Crystal record: Ta2Si4CGe5 (P3m1)

This crystal was modelled from Sn2Si4CGe5 (P3m1; itself made from SiGe by substitution) by replacing Sn by Ta.

How was it computed?
The geometry is from PBE (420 eV cutoff) under symmetry constraints. Values from r2SCAN follow a separate relaxation.

Computing times, on virtual CPUs of a shared Intel Xeon (Granite Rapids) server
Method | k-points | One run
PBE | 9×9×2 | 2.2 min on 1 CPU
r2SCAN | 9×9×2 | 74 s on 1 CPU
One run is the wall time to compute the 12-atom cell from scratch, at fixed geometry with those k-points, plus any analysis of its bands, orbitals and charges, which differs between methods.

The cell's proportions changed by 52% as it relaxed. A machine-learned potential finds that this structure, once disturbed, distorts and gains at least 205 meV per atom. The density of states is a broadened average over interpolated bands, and can be 20% or more from the value at the Fermi level itself. The formation energy's elemental references include diamond-cubic C.

Where are the atoms?
data_Ta2Si4CGe5
_symmetry_space_group_name_H-M 'P3m1'
_symmetry_Int_Tables_number 156
_cell_length_a 3.169
_cell_length_b 3.169
_cell_length_c 23.973
_cell_angle_alpha 90
_cell_angle_beta 90
_cell_angle_gamma 120
loop_
_atom_site_label
_atom_site_fract_x
_atom_site_fract_y
_atom_site_fract_z
C1 0.6667 0.3333 0.7083
Si1 0.3333 0.6667 0.1482
Si2 0 0 0.5131
Si3 0.3333 0.6667 0.6844
Si4 0.6667 0.3333 0.7879
Ge1 0.3333 0.6667 0.0477
Ge2 0.6667 0.3333 0.2193
Ge3 0 0 0.4111
Ge4 0.3333 0.6667 0.5816
Ge5 0 0 0.8561
Ta1 0 0 0.9647
Ta2 0.6667 0.3333 0.3276

What does the calculation predict?
Property | Method and value
Formation energy (eV/atom) | PBE gives 0.447, r2SCAN gives 0.512
Volume per atom (Å³) | PBE gives 17.37, r2SCAN gives 17.66
Density of states within 0.4 eV of E_F (states/eV per atom) | PBE gives 0.56, r2SCAN gives 0.52

It has no band gap in PBE, and the states at the Fermi level are mainly Ta d and Ge p. The machine-learned potential PET-OMat-S has no result, as it relaxes the crystal to another structure.

What is known of its stability?
In PBE it is unstable against its elements.